Crystal record: NdMnSn (P63mc)

The starting structure is that of LiTmSn (P63mc), with Tm replaced by Nd, and Li replaced by Mn.

Method
VASP relaxed the atoms and the lattice in PBE, with PBE PAW potentials (Mn_pv, Sn_d, Nd_3), a 520 eV cutoff, Gaussian smearing of 0.1 eV and 3×3×4 k-points along the computed cell's own vectors. The spins are collinear and spin–orbit coupling is left out, so no moment has an orbital part. An atom's moment is the part within a sphere round it, so the atoms' moments needn't add up to the cell's. In a test, such moments on V to Ni lay typically 0.2 to 0.4 μB from measured ordered moments. In a test, a search of spin orders like the one below ended with antiparallel spins for three in four known antiferromagnets, and with parallel ones for seven in eight ferromagnets.

Computing times, on virtual CPUs of a shared server
Method | k-points | Work | Runs | Total CPU time
PBE (VASP) | 3×3×4 | 1 cell of 24 atoms, relaxed | 4 | 5.4 h
A total includes any relaxation, mostly from another method's geometry, and further runs for band edges, spin states, other properties or references, whose cells and meshes can differ.

The 4f electrons of Nd are frozen in the core, as in Nd³⁺, so no computed moment includes theirs. By Hund's rules the free ion has 3.27 μB, from spin and orbit together, and a crystal's field can lower that. The PBE formation energy is against the pure elements, each relaxed by the same method, and has no fitted corrections. In a test on known compounds, such values lay typically 0.05 eV per atom from measured enthalpies, and over 0.18 in one case of ten. It doesn't show whether the crystal is stable against other compounds.

Structure
The crystal is hexagonal (P63mc). Its 24-atom cell in POSCAR format:
NdMnSn
1.0
9.4886 0 0
-4.7443 8.2174 0
0 0 7.5014
Mn Sn Nd
8 8 8
Direct
0.6655 0.8328 0.2019
0.1672 0.3345 0.2019
0.6667 0.3333 0.3181
0.3333 0.6667 0.8181
0.8328 0.1672 0.7019
0.3345 0.1672 0.7019
0.8328 0.6655 0.7019
0.1672 0.8328 0.2019
0.8337 0.6675 0.2938
0.3333 0.6667 0.2006
0.6667 0.3333 0.7006
0.1663 0.3325 0.7938
0.3325 0.1663 0.2938
0.1663 0.8337 0.7938
0.6675 0.8337 0.7938
0.8337 0.1663 0.2938
0 0 0.5088
0 0 0.0088
0.4772 0.9544 0.5049
0.5228 0.4772 0.0049
0.9544 0.4772 0.0049
0.0456 0.5228 0.5049
0.4772 0.5228 0.5049
0.5228 0.0456 0.0049

Spin moments in μB, without the 4f electrons of Nd, in the same order of atoms:
PBE: 3.68 3.68 3.56 3.56 3.68 3.68 3.68 3.68 −0.04 −0.05 −0.05 −0.04 −0.04 −0.04 −0.04 −0.04 −0.11 −0.11 −0.15 −0.15 −0.15 −0.15 −0.15 −0.15

Results
Net spin moment of the 24-atom cell, without the 4f electrons of Nd: PBE gives 28.95 μB
Formation energy: PBE gives −0.323 eV/atom
Volume: PBE gives 24.37 Å³ per atom

In PBE the state given has parallel spins, and no gap or one of under 0.1 eV. Its spins started with sizes of 4 μB on Mn. The crystal was first relaxed from a start with parallel spins, and two other patterns of signs were then tried at that geometry. The first state is the one given. The nearest other had antiparallel spins that don't cancel, with a net moment of 21.25 μB for this cell, and lay 4 meV per atom of Mn above it. So small a difference leaves the true order open. The relaxation kept the symmetry of the atoms and their starting spins. Any distortions of under 0.02 Å were then averaged out.